Relaxed structures: In5AlAs2Sb4

In In5AlAs2Sb4, every As atom was replaced by N or P. Each began in the structure of In5AlAs2Sb4, and the atoms and the lattice relaxed within its symmetry.

In5AlAs2Sb4 (P3m1), relaxed in PBEsol (SIESTA):
{"group": "P3m1", "cell": {"a": 4.488, "c": 22.013}, "sites": [["Al", "1a", 0, 0, 0.5001], ["As", "1a", 0, 0, 0.6127], ["As", "1b", "1/3", "2/3", 0.4723], ["In", "1a", 0, 0, 0.0003], ["In", "1b", "1/3", "2/3", 0.3512], ["In", "1b", "1/3", "2/3", 0.8248], ["In", "1c", "2/3", "1/3", 0.1758], ["In", "1c", "2/3", "1/3", 0.6491], ["Sb", "1a", 0, 0, 0.1285], ["Sb", "1b", "1/3", "2/3", 0.9532], ["Sb", "1c", "2/3", "1/3", 0.3038], ["Sb", "1c", "2/3", "1/3", 0.778]]}

In5AlN2Sb4 (P3m1), unstable to distortion according to a learned potential, relaxed in PBEsol (SIESTA):
{"group": "P3m1", "cell": {"a": 4.217, "c": 21.139}, "sites": [["Al", "1a", 0, 0, 0.5076], ["In", "1a", 0, 0, 0.0015], ["In", "1b", "1/3", "2/3", 0.3881], ["In", "1b", "1/3", "2/3", 0.8093], ["In", "1c", "2/3", "1/3", 0.1936], ["In", "1c", "2/3", "1/3", 0.6135], ["N", "1a", 0, 0, 0.5953], ["N", "1b", "1/3", "2/3", 0.4898], ["Sb", "1a", 0, 0, 0.1339], ["Sb", "1b", "1/3", "2/3", 0.9422], ["Sb", "1c", "2/3", "1/3", 0.3251], ["Sb", "1c", "2/3", "1/3", 0.75]]}

In5AlP2Sb4 (P3m1), relaxed in PBEsol (SIESTA):
{"group": "P3m1", "cell": {"a": 4.434, "c": 21.819}, "sites": [["Al", "1a", 0, 0, 0.501], ["In", "1a", 0, 0, 0.0005], ["In", "1b", "1/3", "2/3", 0.3574], ["In", "1b", "1/3", "2/3", 0.822], ["In", "1c", "2/3", "1/3", 0.179], ["In", "1c", "2/3", "1/3", 0.6431], ["P", "1a", 0, 0, 0.6101], ["P", "1b", "1/3", "2/3", 0.4752], ["Sb", "1a", 0, 0, 0.1296], ["Sb", "1b", "1/3", "2/3", 0.9512], ["Sb", "1c", "2/3", "1/3", 0.3078], ["Sb", "1c", "2/3", "1/3", 0.7731]]}

In5AlP2Sb4 (P3m1), held on the lattice of In5AlAs2Sb4, relaxed in PBE (VASP):
{"group": "P3m1", "cell": {"a": 4.538, "c": 22.249}, "sites": [["Al", "1a", 0, 0, 0.5021], ["In", "1a", 0, 0, 0.0002], ["In", "1b", "1/3", "2/3", 0.3573], ["In", "1b", "1/3", "2/3", 0.8217], ["In", "1c", "2/3", "1/3", 0.1788], ["In", "1c", "2/3", "1/3", 0.6429], ["P", "1a", 0, 0, 0.6095], ["P", "1b", "1/3", "2/3", 0.4746], ["Sb", "1a", 0, 0, 0.1299], ["Sb", "1b", "1/3", "2/3", 0.9515], ["Sb", "1c", "2/3", "1/3", 0.3081], ["Sb", "1c", "2/3", "1/3", 0.7735]]}

In5AlP2Sb4 (P3m1), held on the lattice of In5AlAs2Sb4, relaxed in PBEsol (SIESTA):
{"group": "P3m1", "cell": {"a": 4.489, "c": 22.007}, "sites": [["Al", "1a", 0, 0, 0.5013], ["In", "1a", 0, 0, 0.0003], ["In", "1b", "1/3", "2/3", 0.3568], ["In", "1b", "1/3", "2/3", 0.822], ["In", "1c", "2/3", "1/3", 0.1787], ["In", "1c", "2/3", "1/3", 0.6434], ["P", "1a", 0, 0, 0.6102], ["P", "1b", "1/3", "2/3", 0.4746], ["Sb", "1a", 0, 0, 0.1297], ["Sb", "1b", "1/3", "2/3", 0.9516], ["Sb", "1c", "2/3", "1/3", 0.3078], ["Sb", "1c", "2/3", "1/3", 0.7737]]}
